Relaxed structures: Gd2O2Te

In Gd2O2Te, every Te atom was replaced by S or Se. Each began in the structure of Gd2O2Te, and the atoms and the lattice relaxed within its symmetry.

Gd2O2S (I4/mmm), spin-polarized, unstable to distortion according to a learned potential, relaxed in PBEsol (VASP):
{"group": "I4/mmm", "cell": {"a": 3.765, "c": 11.897}, "sites": [["Gd", "4e", 0, 0, 0.35], ["O", "4d", 0, 0.5, 0.25], ["S", "2a", 0, 0, 0]]}

Gd2O2Se (I4/mmm), spin-polarized, relaxed in PBEsol (VASP):
{"group": "I4/mmm", "cell": {"a": 3.823, "c": 12.094}, "sites": [["Gd", "4e", 0, 0, 0.3463], ["O", "4d", 0, 0.5, 0.25], ["Se", "2a", 0, 0, 0]]}

Gd2O2Se (I4/mmm), held on the lattice of Gd2O2Te, spin-polarized, relaxed in PBEsol (VASP):
{"group": "I4/mmm", "cell": {"a": 3.925, "c": 12.44}, "sites": [["Gd", "4e", 0, 0, 0.342], ["O", "4d", 0, 0.5, 0.25], ["Se", "2a", 0, 0, 0]]}
